Relaxed structures: HfZr2SnS8

One point defect at a time was put into HfZr2SnS8: S vacancy (next to 1 Hf, 1 Sn and 1 Zr); Zr vacancy; S interstitial. The perfect cell has 24 atoms. Its lattice was held, and the atoms relaxed.

HfZr2SnS8 (C2/m), relaxed in PBE (ABINIT):
{"group": "C2/m", "cell": {"a": 12.784, "b": 7.429, "c": 7.435, "beta": 124.66}, "sites": [["Hf", "2b", 0, 0.5, 0], ["S", "4i", 0.2436, 0.5, 0.2351], ["S", "4i", 0.2487, 0.5, 0.757], ["S", "8j", 0.0038, 0.2576, 0.7582], ["Sn", "2d", 0, 0.5, 0.5], ["Zr", "4e", 0.25, 0.25, 0]]}

A neutral S vacancy (next to 1 Hf, 1 Sn and 1 Zr) in HfZr2SnS8 (C2/m), 24-atom cell, spin-polarized, relaxed in PBE (ABINIT):
23
Lattice="0 -7.4292 0 2.1476 3.7146 6.1214 -12.7838 0 -0.033" pbc="T T T"
Zr -3.086 -5.608 0.036
Zr -9.578 -5.528 0.228
S -10.742 -3.573 1.416
S -1.109 -1.917 1.386
S -4.365 0.011 1.361
S -7.378 -5.682 1.477
S -1.057 -5.552 1.514
S -4.217 -3.735 1.465
S -10.543 -0.088 1.471
Sn -2.1 -3.667 3.006
Sn -8.329 -0.295 3.1
S -9.654 1.631 4.393
S -3.059 -1.708 4.535
S -0.048 -3.738 4.619
S -3.257 2.002 4.647
S 0.008 -0.045 4.656
S -6.359 -3.677 4.758
S -9.536 -1.962 4.838
S -6.322 0.092 4.944
Hf -4.132 -3.363 5.871
Zr -7.759 1.912 5.863
Hf 2.124 -0.098 6.077
Zr -1.128 1.815 6.076

A neutral Zr vacancy in HfZr2SnS8 (C2/m), 24-atom cell, relaxed in PBE (ABINIT):
23
Lattice="0 -7.4292 0 2.1476 3.7146 6.1214 -12.7838 0 -0.033" pbc="T T T"
Zr -3.196 -5.572 -0.008
Zr -9.588 -1.857 -0.025
Zr -3.196 -1.857 -0.008
Hf -6.254 -0.275 0.113
S -10.649 -4.188 0.745
S -7.856 -5.888 0.889
S -1.065 -5.382 1.447
S -4.231 -3.715 1.447
S -7.432 -2.008 1.43
S -1.106 -1.85 1.52
S -4.21 -0.014 1.491
S -10.615 -0.694 1.973
Sn -8.514 0 3.036
Sn -2.122 -3.715 3.052
S -6.413 0.694 4.099
S -0.034 0.014 4.614
S -3.138 1.85 4.585
S -9.596 2.008 4.642
S -0.013 -3.714 4.658
S -3.179 -2.047 4.658
S -9.173 -1.542 5.183
S -6.379 -3.242 5.326
Hf 2.01 0.275 5.992

A neutral S interstitial in HfZr2SnS8 (C2/m), 24-atom cell, relaxed in PBE (ABINIT):
25
Lattice="0 -7.4292 0 2.1476 3.7146 6.1214 -12.7838 0 -0.033" pbc="T T T"
Zr -9.382 -5.516 0.091
S -6.869 -5.26 0.589
S -4.272 -0.17 1.289
S -0.984 -5.671 1.399
S -4.099 -3.9 1.403
S -10.695 -3.664 1.379
S -1.048 -2.032 1.42
S -7.447 -1.793 1.374
S -10.576 -0.01 1.473
S -8.048 -5.268 2.284
Sn -1.976 -3.874 2.936
Sn -8.557 -0.25 3.072
S -3.034 -2.103 4.432
S -6.493 0.012 4.54
S -3.087 1.712 4.466
S 0.069 -3.899 4.569
S 0.076 -0.161 4.595
S -6.367 -3.722 4.655
S -9.46 -1.949 4.669
S -9.679 1.788 4.669
Hf -4.144 3.454 5.854
Zr -0.957 -2.045 6.025
Hf -10.568 -0.107 6.019
Zr -0.975 1.66 6.04
Zr -7.552 1.908 6.026
